Relaxed structures: In5P2AsSb2

In In5P2AsSb2, every In atom was replaced by Al or Ga. Each began in the structure of In5P2AsSb2, and the atoms and the lattice relaxed within its symmetry.

In5P2AsSb2 (I-4m2), relaxed in PBEsol (VASP):
{"group": "I-4m2", "cell": {"a": 4.375, "c": 30.78}, "sites": [["As", "2c", 0, 0.5, 0.25], ["In", "2b", 0, 0, 0.5], ["In", "4e", 0, 0, 0.1113], ["In", "4e", 0, 0, 0.2983], ["P", "4f", 0, 0.5, 0.6565], ["Sb", "4f", 0, 0.5, 0.0555]]}

In5P2AsSb2 (I-4m2), relaxed in PBEsol+D3 (SIESTA):
{"group": "I-4m2", "cell": {"a": 4.371, "c": 30.621}, "sites": [["As", "2c", 0, 0.5, 0.25], ["In", "2b", 0, 0, 0.5], ["In", "4e", 0, 0, 0.1113], ["In", "4e", 0, 0, 0.2983], ["P", "4f", 0, 0.5, 0.6566], ["Sb", "4f", 0, 0.5, 0.0556]]}

Al5P2AsSb2 (I-4m2), relaxed in PBEsol (VASP):
{"group": "I-4m2", "cell": {"a": 4.097, "c": 28.868}, "sites": [["Al", "2b", 0, 0, 0.5], ["Al", "4e", 0, 0, 0.1128], ["Al", "4e", 0, 0, 0.2979], ["As", "2c", 0, 0.5, 0.25], ["P", "4f", 0, 0.5, 0.6575], ["Sb", "4f", 0, 0.5, 0.0563]]}

Al5P2AsSb2 (I-4m2), relaxed in PBEsol+D3 (SIESTA):
{"group": "I-4m2", "cell": {"a": 4.09, "c": 28.782}, "sites": [["Al", "2b", 0, 0, 0.5], ["Al", "4e", 0, 0, 0.1127], ["Al", "4e", 0, 0, 0.2979], ["As", "2c", 0, 0.5, 0.25], ["P", "4f", 0, 0.5, 0.6575], ["Sb", "4f", 0, 0.5, 0.0563]]}

Ga5P2AsSb2 (I-4m2), relaxed in PBEsol (VASP):
{"group": "I-4m2", "cell": {"a": 4.072, "c": 28.681}, "sites": [["As", "2c", 0, 0.5, 0.25], ["Ga", "2b", 0, 0, 0.5], ["Ga", "4e", 0, 0, 0.1117], ["Ga", "4e", 0, 0, 0.2983], ["P", "4f", 0, 0.5, 0.6567], ["Sb", "4f", 0, 0.5, 0.0557]]}

Ga5P2AsSb2 (I-4m2), relaxed in PBEsol+D3 (SIESTA):
{"group": "I-4m2", "cell": {"a": 4.073, "c": 28.668}, "sites": [["As", "2c", 0, 0.5, 0.25], ["Ga", "2b", 0, 0, 0.5], ["Ga", "4e", 0, 0, 0.1117], ["Ga", "4e", 0, 0, 0.2983], ["P", "4f", 0, 0.5, 0.6567], ["Sb", "4f", 0, 0.5, 0.0558]]}

Ga5P2AsSb2 (I-4m2), held on the lattice of In5P2AsSb2, relaxed in r2SCAN (VASP):
{"group": "I-4m2", "cell": {"a": 4.394, "c": 30.939}, "sites": [["As", "2c", 0, 0.5, 0.25], ["Ga", "2b", 0, 0, 0.5], ["Ga", "4e", 0, 0, 0.1104], ["Ga", "4e", 0, 0, 0.2982], ["P", "4f", 0, 0.5, 0.6562], ["Sb", "4f", 0, 0.5, 0.0552]]}

Ga5P2AsSb2 (I-4m2), held on the lattice of In5P2AsSb2, relaxed in PBEsol (VASP):
{"group": "I-4m2", "cell": {"a": 4.375, "c": 30.78}, "sites": [["As", "2c", 0, 0.5, 0.25], ["Ga", "2b", 0, 0, 0.5], ["Ga", "4e", 0, 0, 0.1106], ["Ga", "4e", 0, 0, 0.2983], ["P", "4f", 0, 0.5, 0.6562], ["Sb", "4f", 0, 0.5, 0.0552]]}

Ga5P2AsSb2 (I-4m2), held on the lattice of In5P2AsSb2, relaxed in PBEsol+D3 (SIESTA):
{"group": "I-4m2", "cell": {"a": 4.371, "c": 30.621}, "sites": [["As", "2c", 0, 0.5, 0.25], ["Ga", "2b", 0, 0, 0.5], ["Ga", "4e", 0, 0, 0.1106], ["Ga", "4e", 0, 0, 0.2983], ["P", "4f", 0, 0.5, 0.6562], ["Sb", "4f", 0, 0.5, 0.0553]]}
